Computed properties of Rb4Zn2PbSn (Amm2)

The starting structure is a calculated one from the Open Quantum Materials Database.

We optimised the atoms and lattice with plane-wave PBEsol in GPAW, keeping the symmetry. We then ran the hybrid HSE06 (VASP) on the result. For comparison we relaxed it with the machine-learned potential MACE-MPA-0 and r2SCAN (GPAW).

Computing times, on virtual CPUs of a shared Intel Xeon server
Method | k-points | One run
PBEsol (GPAW) | 4×4×4 | 2.7 min on 2 CPUs
r2SCAN (GPAW) | 4×4×4 | 7.2 min on 8 CPUs
PBE0 (VASP) | 2×2×2 | not given
HSE06 (VASP) | 3×3×3 | not given
MACE-MPA-0 | n/a | under 1 s on 1 CPU
One run is the wall time to compute the 8-atom cell from scratch, at fixed geometry with those k-points, plus any analysis of its bands, orbitals and charges, which differs between methods. Semilocal runs correct the energies, forces and stresses of HSE06 (VASP) for a coarse k-mesh, and a single run's time leaves them out.

Spin-orbit coupling is left out of the properties listed below, though the crystal holds Pb. The HSE06 k-mesh is coarse, which can put its gap about 0.05 eV off.

The crystal is orthorhombic (Amm2). Its primitive cell in JSON:
{"lattice_angstrom": [[6.6368, 0.0, 0.0], [0.0, 5.6501, 4.1066], [0.0, -5.6501, 4.1066]], "species": ["Zn", "Zn", "Rb", "Rb", "Rb", "Rb", "Sn", "Pb"], "fractional": [[0.2539, 0.6567, 0.6567], [0.7461, 0.6567, 0.6567], [0.0, 0.164, 0.8296], [0.0, 0.8296, 0.164], [0.5, 0.4771, 0.1386], [0.5, 0.1386, 0.4771], [0.5, 0.9006, 0.9006], [0.0, 0.4087, 0.4087]]}

Property | PBEsol | HSE06 | MACE-MPA-0 | r2SCAN
Band gap (eV) | 0.39 | 0.78 | n/a | 0.64
Formation energy (eV/atom) | −0.118 | n/a | −0.112 | n/a
Volume per atom (Å³) | 38.50 | n/a | 40.82 | 39.94
Bulk modulus (GPa) | 14 | n/a | 10 | 14
Harmonic-mean hole mass (m_e) | 0.97 | 1.03 | n/a | n/a
Shear modulus (GPa) | 6 | n/a | 5 | 6

In PBEsol the gap is indirect; the valence edge is mainly Sn p and Pb p. PBE0 typically makes a semiconductor's gap 0.5 eV too wide. The hybrid PBE0 in the program VASP disagrees on the band gap, giving 1.39 eV.

At 0 K, PBEsol finds no imaginary vibration at the zone centre.